Relaxed structures: MgCd2ZnTe4

In MgCd2ZnTe4, every Te atom was replaced by S or Se. Each began in the structure of MgCd2ZnTe4, and the atoms and the lattice relaxed within its symmetry.

MgCd2ZnTe4 (R3m), relaxed in HSE06 (our DFT code):
{"group": "R3m", "cell": {"a": 4.548, "c": 44.678}, "sites": [["Cd", "3a", 0, 0, 0.2519], ["Cd", "3a", 0, 0, 0.499], ["Mg", "3a", 0, 0, 0.748], ["Te", "3a", 0, 0, 0.1885], ["Te", "3a", 0, 0, 0.4355], ["Te", "3a", 0, 0, 0.6852], ["Te", "3a", 0, 0, 0.9412], ["Zn", "3a", 0, 0, 0.0007]]}

MgCd2ZnTe4 (R3m), relaxed in r2SCAN+D4 (our DFT code):
{"group": "R3m", "cell": {"a": 4.52, "c": 44.461}, "sites": [["Cd", "3a", 0, 0, 0.5011], ["Cd", "3a", 0, 0, 0.748], ["Mg", "3a", 0, 0, 0.2522], ["Te", "3a", 0, 0, 0.0586], ["Te", "3a", 0, 0, 0.315], ["Te", "3a", 0, 0, 0.5645], ["Te", "3a", 0, 0, 0.8114], ["Zn", "3a", 0, 0, 0.9992]]}

MgCd2ZnTe4 (R3m), relaxed in SCAN+rVV10 (VASP):
{"group": "R3m", "cell": {"a": 4.505, "c": 44.316}, "sites": [["Cd", "3a", 0, 0, 0.5007], ["Cd", "3a", 0, 0, 0.7479], ["Mg", "3a", 0, 0, 0.2522], ["Te", "3a", 0, 0, 0.0588], ["Te", "3a", 0, 0, 0.3153], ["Te", "3a", 0, 0, 0.5643], ["Te", "3a", 0, 0, 0.8112], ["Zn", "3a", 0, 0, 0.9996]]}

MgCd2ZnTe4 (R3m), relaxed in HSE03 (our DFT code):
{"group": "R3m", "cell": {"a": 4.554, "c": 44.716}, "sites": [["Cd", "3a", 0, 0, 0.501], ["Cd", "3a", 0, 0, 0.7481], ["Mg", "3a", 0, 0, 0.252], ["Te", "3a", 0, 0, 0.0589], ["Te", "3a", 0, 0, 0.3148], ["Te", "3a", 0, 0, 0.5645], ["Te", "3a", 0, 0, 0.8115], ["Zn", "3a", 0, 0, 0.9993]]}

MgCd2ZnTe4 (R3m), relaxed in WC (SIESTA):
{"group": "R3m", "cell": {"a": 4.528, "c": 44.408}, "sites": [["Cd", "3a", 0, 0, 0.2518], ["Cd", "3a", 0, 0, 0.4994], ["Mg", "3a", 0, 0, 0.7479], ["Te", "3a", 0, 0, 0.1886], ["Te", "3a", 0, 0, 0.436], ["Te", "3a", 0, 0, 0.6846], ["Te", "3a", 0, 0, 0.941], ["Zn", "3a", 0, 0, 0.0008]]}

MgCd2ZnS4 (R3m), relaxed in HSE06 (our DFT code):
{"group": "R3m", "cell": {"a": 4.038, "c": 39.727}, "sites": [["Cd", "3a", 0, 0, 0.2524], ["Cd", "3a", 0, 0, 0.4979], ["Mg", "3a", 0, 0, 0.7475], ["S", "3a", 0, 0, 0.1885], ["S", "3a", 0, 0, 0.4339], ["S", "3a", 0, 0, 0.6857], ["S", "3a", 0, 0, 0.9426], ["Zn", "3a", 0, 0, 0.0015]]}

MgCd2ZnS4 (R3m), relaxed in PBEsol (our DFT code):
{"group": "R3m", "cell": {"a": 4.0, "c": 39.384}, "sites": [["Cd", "3a", 0, 0, 0.2524], ["Cd", "3a", 0, 0, 0.498], ["Mg", "3a", 0, 0, 0.7474], ["S", "3a", 0, 0, 0.1887], ["S", "3a", 0, 0, 0.4342], ["S", "3a", 0, 0, 0.6851], ["S", "3a", 0, 0, 0.9427], ["Zn", "3a", 0, 0, 0.0014]]}

MgCd2ZnS4 (R3m), relaxed in r2SCAN (our DFT code):
{"group": "R3m", "cell": {"a": 4.025, "c": 39.694}, "sites": [["Cd", "3a", 0, 0, 0.2525], ["Cd", "3a", 0, 0, 0.4977], ["Mg", "3a", 0, 0, 0.7473], ["S", "3a", 0, 0, 0.1887], ["S", "3a", 0, 0, 0.4338], ["S", "3a", 0, 0, 0.6855], ["S", "3a", 0, 0, 0.943], ["Zn", "3a", 0, 0, 0.0015]]}

MgCd2ZnS4 (R3m), relaxed in r2SCAN+D4 (our DFT code):
{"group": "R3m", "cell": {"a": 4.009, "c": 39.563}, "sites": [["Cd", "3a", 0, 0, 0.2525], ["Cd", "3a", 0, 0, 0.4977], ["Mg", "3a", 0, 0, 0.7473], ["S", "3a", 0, 0, 0.1887], ["S", "3a", 0, 0, 0.4338], ["S", "3a", 0, 0, 0.6855], ["S", "3a", 0, 0, 0.943], ["Zn", "3a", 0, 0, 0.0016]]}

MgCd2ZnS4 (R3m), relaxed in HSE03 (our DFT code):
{"group": "R3m", "cell": {"a": 4.041, "c": 39.753}, "sites": [["Cd", "3a", 0, 0, 0.5021], ["Cd", "3a", 0, 0, 0.7476], ["Mg", "3a", 0, 0, 0.2525], ["S", "3a", 0, 0, 0.0574], ["S", "3a", 0, 0, 0.3143], ["S", "3a", 0, 0, 0.5661], ["S", "3a", 0, 0, 0.8115], ["Zn", "3a", 0, 0, 0.9985]]}

MgCd2ZnS4 (R3m), relaxed in WC (SIESTA):
{"group": "R3m", "cell": {"a": 4.025, "c": 39.536}, "sites": [["Cd", "3a", 0, 0, 0.5017], ["Cd", "3a", 0, 0, 0.7476], ["Mg", "3a", 0, 0, 0.2525], ["S", "3a", 0, 0, 0.0577], ["S", "3a", 0, 0, 0.3149], ["S", "3a", 0, 0, 0.5656], ["S", "3a", 0, 0, 0.8113], ["Zn", "3a", 0, 0, 0.9987]]}

MgCd2ZnSe4 (R3m), relaxed in HSE06 (our DFT code):
{"group": "R3m", "cell": {"a": 4.23, "c": 41.578}, "sites": [["Cd", "3a", 0, 0, 0.2522], ["Cd", "3a", 0, 0, 0.4982], ["Mg", "3a", 0, 0, 0.7477], ["Se", "3a", 0, 0, 0.1885], ["Se", "3a", 0, 0, 0.4344], ["Se", "3a", 0, 0, 0.6856], ["Se", "3a", 0, 0, 0.9421], ["Zn", "3a", 0, 0, 0.0013]]}

MgCd2ZnSe4 (R3m), relaxed in PBEsol (our DFT code):
{"group": "R3m", "cell": {"a": 4.193, "c": 41.223}, "sites": [["Cd", "3a", 0, 0, 0.2522], ["Cd", "3a", 0, 0, 0.4984], ["Mg", "3a", 0, 0, 0.7476], ["Se", "3a", 0, 0, 0.1886], ["Se", "3a", 0, 0, 0.4347], ["Se", "3a", 0, 0, 0.685], ["Se", "3a", 0, 0, 0.9422], ["Zn", "3a", 0, 0, 0.0013]]}

MgCd2ZnSe4 (R3m), relaxed in r2SCAN+D4 (our DFT code):
{"group": "R3m", "cell": {"a": 4.2, "c": 41.373}, "sites": [["Cd", "3a", 0, 0, 0.2523], ["Cd", "3a", 0, 0, 0.498], ["Mg", "3a", 0, 0, 0.7476], ["Se", "3a", 0, 0, 0.1886], ["Se", "3a", 0, 0, 0.4342], ["Se", "3a", 0, 0, 0.6854], ["Se", "3a", 0, 0, 0.9425], ["Zn", "3a", 0, 0, 0.0014]]}

MgCd2ZnSe4 (R3m), relaxed in SCAN+rVV10 (VASP):
{"group": "R3m", "cell": {"a": 4.194, "c": 41.297}, "sites": [["Cd", "3a", 0, 0, 0.5019], ["Cd", "3a", 0, 0, 0.7478], ["Mg", "3a", 0, 0, 0.2524], ["Se", "3a", 0, 0, 0.0575], ["Se", "3a", 0, 0, 0.3146], ["Se", "3a", 0, 0, 0.5658], ["Se", "3a", 0, 0, 0.8114], ["Zn", "3a", 0, 0, 0.9985]]}

MgCd2ZnSe4 (R3m), relaxed in HSE03 (our DFT code):
{"group": "R3m", "cell": {"a": 4.235, "c": 41.61}, "sites": [["Cd", "3a", 0, 0, 0.5018], ["Cd", "3a", 0, 0, 0.7478], ["Mg", "3a", 0, 0, 0.2522], ["Se", "3a", 0, 0, 0.0579], ["Se", "3a", 0, 0, 0.3144], ["Se", "3a", 0, 0, 0.5656], ["Se", "3a", 0, 0, 0.8116], ["Zn", "3a", 0, 0, 0.9987]]}

MgCd2ZnSe4 (R3m), relaxed in WC (SIESTA):
{"group": "R3m", "cell": {"a": 4.22, "c": 41.381}, "sites": [["Cd", "3a", 0, 0, 0.5014], ["Cd", "3a", 0, 0, 0.7477], ["Mg", "3a", 0, 0, 0.2523], ["Se", "3a", 0, 0, 0.0581], ["Se", "3a", 0, 0, 0.315], ["Se", "3a", 0, 0, 0.5653], ["Se", "3a", 0, 0, 0.8114], ["Zn", "3a", 0, 0, 0.9987]]}
